Relaxed structures: GaAl2P3

Films of GaAl2P3 with (100) faces were cut to different thicknesses. Each has the bulk's composition, and bare surfaces. Indices refer to the conventional cell of the ordered crystal (I-4m2). On the cubic axes of the simpler crystal in which Al and Ga aren't told apart, (100) is of the type {110}. The in-plane lattice was held at the bulk's, and all atoms relaxed.

GaAl2P3 (I-4m2), relaxed in PBE (VASP):
{"group": "I-4m2", "cell": {"a": 3.895, "c": 16.501}, "sites": [["Al", "4e", 0, 0, 0.1667], ["Ga", "2b", 0, 0, 0.5], ["P", "2c", 0, 0.5, 0.25], ["P", "4f", 0, 0.5, 0.5837]]}

The (100) surface of GaAl2P3 (I-4m2), 3.9 Å film, relaxed in PBE (VASP):
12
Lattice="3.8951 0 0 0 16.5006 0 0 0 14.9475" pbc="T T F"
P 0 4.16 5.608
Al 1.948 5.141 6.454
P 0 10.212 6.509
P 0 15.174 7.038
Al 0 2.645 7.338
Ga 0 8.045 7.285
Al 1.948 10.895 7.609
Ga 1.948 16.295 7.662
P 1.948 6.923 7.91
P 1.948 1.962 8.439
Al 0 13.391 8.493
P 1.948 12.41 9.339

The (100) surface of GaAl2P3 (I-4m2), 5.8 Å film, relaxed in PBE (VASP):
18
Lattice="3.8951 0 0 0 16.5006 0 0 0 16.8951" pbc="T T F"
P 0 4.137 6.318
P 0 9.628 6.291
P 0 15.106 6.317
Al 1.948 10.79 6.847
Al 1.948 5.297 6.867
Ga 1.948 16.289 6.872
P 1.948 1.581 8.448
Al 0 2.993 8.448
P 1.948 7.068 8.448
Ga 0 8.495 8.448
P 1.948 12.545 8.448
Al 0 13.958 8.448
Al 1.948 5.297 10.028
Al 1.948 10.79 10.048
Ga 1.948 16.289 10.023
P 0 4.137 10.578
P 0 9.628 10.604
P 0 15.106 10.578

The (100) surface of GaAl2P3 (I-4m2), 7.8 Å film, relaxed in PBE (VASP):
24
Lattice="3.8951 0 0 0 16.5006 0 0 0 18.8426" pbc="T T F"
P 0 4.143 6.288
P 0 9.622 6.302
P 0 15.101 6.301
Al 1.948 5.239 6.963
Al 1.948 10.729 6.971
Ga 1.948 16.231 6.959
Al 0 2.899 8.306
Ga 0 8.393 8.349
Al 0 13.879 8.34
P 1.948 1.521 8.473
P 1.948 7.002 8.503
P 1.948 12.497 8.51
P 0 4.247 10.333
P 0 15.252 10.34
P 0 9.771 10.37
Ga 1.948 0.143 10.494
Al 1.948 5.629 10.503
Al 1.948 11.149 10.537
Al 0 2.478 11.871
Ga 0 7.981 11.884
Al 0 13.489 11.88
P 1.948 1.371 12.541
P 1.948 6.85 12.541
P 1.948 12.393 12.555
